Relaxed structures: Si

The crystal structure of Si was changed from diamond to lonsdaleite or β-tin. The composition was held, and the atoms and the lattice relaxed within each structure's symmetry.

Si (Fd-3m), relaxed in vdW-DF-cx (SIESTA):
{"group": "Fd-3m", "origin": 2, "cell": {"a": 5.484}, "sites": [["Si", "8a", 0.125, 0.125, 0.125]]}

Si (I41/amd), relaxed in WC (ABINIT):
{"group": "I4_1/amd", "origin": 2, "cell": {"a": 4.79, "c": 2.638}, "sites": [["Si", "4a", 0, 0.25, 0.875]]}

Si (I41/amd), relaxed in SCAN (GPAW):
{"group": "I4_1/amd", "origin": 2, "cell": {"a": 4.728, "c": 2.697}, "sites": [["Si", "4a", 0, 0.25, 0.875]]}

Si (I41/amd), relaxed in vdW-DF-cx (SIESTA):
{"group": "I4_1/amd", "origin": 2, "cell": {"a": 4.829, "c": 2.663}, "sites": [["Si", "4a", 0, 0.25, 0.875]]}
